Computed properties of Ni2Cu5 (R-3m)

The starting structure is that of Cu (Fm-3m), with 2/7 of the Cu replaced by Ni in one ordered arrangement.

We optimised the atoms and lattice with plane-wave PBE, keeping the symmetry. For comparison we relaxed it with the machine-learned potential PET-OMat-S.

Computing times, on virtual CPUs of a shared Intel Xeon (Granite Rapids) server
Method | k-points | One run
PBE | 18×18×18 | 2.3 min on 16 CPUs
PET-OMat-S | n/a | under 1 s on 1 CPU
One run is the wall time to compute the 7-atom cell from scratch, at fixed geometry with those k-points, plus any analysis of its bands, orbitals and charges, which differs between methods.

The density of states is a broadened average over interpolated bands, and can be 20% or more from the value at the Fermi level itself. Bulk Ni2Cu5 was computed with parallel spins. At its relaxed geometry under PBE, the lower of two antiparallel starts ends within 15 meV per magnetic atom, so the true order is left open.

The crystal is trigonal (R-3m). Its primitive cell in POSCAR format:
Ni2Cu5
1.0
1.2678 2.1958 0
-1.2678 2.1958 0
0 -1.4639 14.5567
Ni Cu
2 5
Direct
0.7138 0.7138 0.1414
0.2862 0.2862 0.8586
0.8576 0.8576 0.5727
0.1424 0.1424 0.4273
0.4275 0.4275 0.2824
0 0 0
0.5725 0.5725 0.7176

Property | PBE | PET-OMat-S
Formation energy (eV/atom) | 0.008 | 0.005
Spin moment per atom (μB) | 0.07 | n/a
Volume per atom (Å³) | 11.58 | 11.42
Bulk modulus (GPa) | n/a | 161
Density of states at E_F (states/eV per atom) | 0.58 | n/a

It has no band gap in PBE, and the states at the Fermi level are mainly Ni d.

At 0 K, PET-OMat-S finds no imaginary vibration at the zone centre.